TlTiAsSe5 (P-1)

This crystal was built from TlTiPSe5 (P-1; itself made from TlTiPS5 by substitution) by replacing P by As.

Method
We optimised the atoms and lattice with plane-wave PBE in VASP, keeping the symmetry. We then ran the hybrid PBE0 (VASP) and r2SCAN (GPAW) on the result.

Computing times, on virtual CPUs of a shared server
Method | k-points | One run
PBE (VASP) | 4×4×3 | not given
r2SCAN (GPAW) | 4×4×3 | 29 min on 8 CPUs
PBE0 (VASP) | 2×2×2 | not given
One run is the wall time to compute the 16-atom cell from scratch, at fixed geometry with those k-points, plus any analysis of its bands, orbitals and charges, which differs between methods.

The relaxed crystal lies within 0.1 Å of the higher symmetry C2/m. In a test of crystals so near a higher symmetry, about one in twenty had stopped over 1 meV per atom short of its minimum. Spin-orbit coupling is left out of the properties listed below, though the crystal holds Tl.

Structure
The crystal is triclinic (P-1). Its primitive cell in POSCAR format:
TlTiAsSe5
1.0
7.0165 0.0186 0.0604
0.0045 7.431 -0.0022
-1.7889 -3.7084 9.4677
As Ti Se Tl
2 2 10 2
Direct
0.2638 0.8624 0.7241
0.7362 0.1376 0.2759
0.4998 0.2734 0.9996
0.5002 0.7266 0.0004
0.1631 0.6692 0.844
0.3348 0.5622 0.1242
0.4022 0.0829 0.165
0.5978 0.9171 0.835
0.1635 0.1769 0.8421
0.7917 0.2612 0.517
0.6652 0.4378 0.8758
0.2083 0.7388 0.483
0.8365 0.8231 0.1579
0.8369 0.3308 0.156
0.7223 0.7012 0.4112
0.2777 0.2988 0.5888

Ti has 6 Se at 2.47 to 2.74 Å; Tl has 7 Se at 3.26 to 3.91 Å; As has 4 Se at 2.29 to 2.40 Å.

Properties
Band gap (eV): PBE gives 0.80, PBE0 gives 2.29, r2SCAN gives 1.02
Formation energy (eV/atom): PBE gives −0.501
Volume per atom (Å³): PBE gives 30.90

In PBE the gap is indirect; the valence edge is mainly Se p; the conduction edge is mainly Ti d. The machine-learned potential PET-OMAD-S has no result, as it relaxes the crystal to another structure.